Relaxed structures: GaAlNP

Hydrostatic pressure was applied to GaAlNP. The atoms and the lattice relaxed at each pressure.

GaAlNP (Pmc21), relaxed in MS0 (VASP):
{"group": "Pmc2_1", "cell": {"a": 3.538, "b": 6.033, "c": 5.685}, "sites": [["Al", "2b", 0.5, 0.1274, 0.5386], ["Ga", "2a", 0, 0.3002, 0.9633], ["N", "2b", 0.5, 0.1451, 0.8716], ["P", "2a", 0, 0.3229, 0.3764]]}

GaAlNP (Pmc21), at 3 GPa, relaxed in r2SCAN (VASP):
{"group": "Pmc2_1", "cell": {"a": 3.485, "b": 6.002, "c": 5.647}, "sites": [["Al", "2b", 0.5, 0.1297, 0.5363], ["Ga", "2a", 0, 0.2953, 0.9673], ["N", "2b", 0.5, 0.1431, 0.8702], ["P", "2a", 0, 0.3284, 0.3761]]}

GaAlNP (Pmc21), at 3 GPa, relaxed in PBEsol (Quantum ESPRESSO):
{"group": "Pmc2_1", "cell": {"a": 3.474, "b": 5.991, "c": 5.648}, "sites": [["Al", "2b", 0.5, 0.1296, 0.537], ["Ga", "2a", 0, 0.2947, 0.9665], ["N", "2b", 0.5, 0.1444, 0.8712], ["P", "2a", 0, 0.3289, 0.3753]]}

GaAlNP (Pmc21), at 6 GPa, relaxed in r2SCAN (VASP):
{"group": "Pmc2_1", "cell": {"a": 3.458, "b": 5.96, "c": 5.613}, "sites": [["Al", "2b", 0.5, 0.1301, 0.5366], ["Ga", "2a", 0, 0.2948, 0.9671], ["N", "2b", 0.5, 0.1432, 0.8705], ["P", "2a", 0, 0.3291, 0.3758]]}

GaAlNP (Pmc21), at 6 GPa, relaxed in PBEsol (Quantum ESPRESSO):
{"group": "Pmc2_1", "cell": {"a": 3.446, "b": 5.949, "c": 5.614}, "sites": [["Al", "2b", 0.5, 0.1299, 0.5373], ["Ga", "2a", 0, 0.2944, 0.9663], ["N", "2b", 0.5, 0.1446, 0.8715], ["P", "2a", 0, 0.3296, 0.3749]]}

GaAlNP (Pmc21), at 6 GPa, relaxed in MS0 (VASP):
{"group": "Pmc2_1", "cell": {"a": 3.464, "b": 5.943, "c": 5.615}, "sites": [["Al", "2b", 0.5, 0.1302, 0.5364], ["Ga", "2a", 0, 0.295, 0.9679], ["N", "2b", 0.5, 0.1435, 0.8701], ["P", "2a", 0, 0.3288, 0.3755]]}

GaAlNP (Pmc21), at 9 GPa, relaxed in r2SCAN (VASP):
{"group": "Pmc2_1", "cell": {"a": 3.433, "b": 5.923, "c": 5.583}, "sites": [["Al", "2b", 0.5, 0.1303, 0.5368], ["Ga", "2a", 0, 0.2945, 0.967], ["N", "2b", 0.5, 0.1433, 0.8708], ["P", "2a", 0, 0.3296, 0.3754]]}

GaAlNP (Pmc21), at 9 GPa, relaxed in PBEsol (Quantum ESPRESSO):
{"group": "Pmc2_1", "cell": {"a": 3.42, "b": 5.911, "c": 5.583}, "sites": [["Al", "2b", 0.5, 0.1301, 0.5376], ["Ga", "2a", 0, 0.2941, 0.9662], ["N", "2b", 0.5, 0.1447, 0.8717], ["P", "2a", 0, 0.3301, 0.3745]]}

GaAlNP (Pmc21), at 9 GPa, relaxed in MS0 (VASP):
{"group": "Pmc2_1", "cell": {"a": 3.441, "b": 5.898, "c": 5.586}, "sites": [["Al", "2b", 0.5, 0.1313, 0.5366], ["Ga", "2a", 0, 0.2934, 0.9681], ["N", "2b", 0.5, 0.1431, 0.8702], ["P", "2a", 0, 0.3302, 0.3751]]}
